Magnetic moments of EuCo4Ni6Si2 (P4/nmm)

The starting structure is that of DyNi10Si2 (P4/nmm), with Dy replaced by Eu, and the Ni on one of its sites replaced by Co.

VASP relaxed the atoms and the lattice in PBE+U, with PBE PAW potentials (Si, Co, Ni_pv, Eu), a 520 eV cutoff, Gaussian smearing of 0.1 eV, U = 6 eV on Eu f and 3×3×6 k-points along the computed cell's own vectors. The spins are collinear and spin–orbit coupling is left out, so no moment has an orbital part. An atom's moment is the part within a sphere round it, so the atoms' moments needn't add up to the cell's. In a test, such moments on V to Ni lay typically 0.2 to 0.4 μB from measured ordered moments.

Computing times, on virtual CPUs of a shared Intel Xeon server
Method | k-points | Work | Runs | Total CPU time
PBE+U (VASP) | 3×3×6 | 1 cell of 26 atoms, relaxed | 3 | 16 h
A total includes any relaxation, mostly from another method's geometry, and further runs for band edges, spin states, other properties or references, whose cells and meshes can differ.

The PBE+U formation energy is against the pure elements, each relaxed by the same method, and has no fitted corrections. In a test on known compounds, such values lay typically 0.05 eV per atom from measured enthalpies, and over 0.18 in one case of ten. It doesn't show whether the crystal is stable against other compounds.

The crystal is tetragonal, P4/nmm (No. 129, origin choice 1), with a = 8.262 Å, c = 4.666 Å. These and the sites are of the conventional cell, and the computed one has 26 atoms.

Element | Site | Position | Spin moment in PBE+U (μB)
Si | 4e | 1/4, 1/4, 1/2 | 0.02
Co | 8i | 0.2720, 0, 0.2672 | −1.14
Ni | 4d | 1/4, 1/4, 0 | −0.31
Ni | 8i | 0, 0.1437, 0.2372 | −0.44
Eu | 2c | 0, 1/2, 0.2251 | 6.64

Net spin moment of the 26-atom cell: PBE+U gives 0.93 μB
Formation energy: PBE+U gives −0.195 eV/atom
Volume: PBE+U gives 12.25 Å³ per atom

In PBE+U the state given has antiparallel spins that don't cancel, and no gap or one of under 0.1 eV. Its spins started with sizes of 2.5 μB on Co, 1.5 μB on Ni and 7 μB on Eu. The crystal was relaxed from a start with the spin of Eu opposed to those of the 3d metals. No other order was tried, so the true one is left open. The relaxation kept the symmetry of the atoms and their starting spins. Any distortions of under 0.02 Å were then averaged out.